Relaxed structures: HfSnS3Se

In HfSnS3Se, one Se atom in 4 was replaced by Cl, As or Br. All runs used one cell of 24 atoms, in which the atoms and the lattice relaxed.

As substituting for Se in HfSnS3Se (P3m1), 1 in 4, relaxed in rVV10:
{"group": "P3m1", "cell": {"a": 7.428, "c": 12.047}, "sites": [["As", "1a", 0, 0, 0.01], ["Hf", "1b", "1/3", "2/3", 0.8647], ["Hf", "3d", 0.3299, 0.165, 0.8628], ["S", "1a", 0, 0, 0.5026], ["S", "1b", "1/3", "2/3", 0.2538], ["S", "1c", "2/3", "1/3", 0.7484], ["S", "3d", 0.001, 0.5005, 0.5029], ["S", "3d", 0.1679, 0.3357, 0.747], ["S", "3d", 0.3337, 0.1669, 0.2539], ["Se", "3d", 0.0003, 0.5001, 0.0027], ["Sn", "1c", "2/3", "1/3", 0.3788], ["Sn", "3d", 0.1667, 0.3334, 0.378]]}
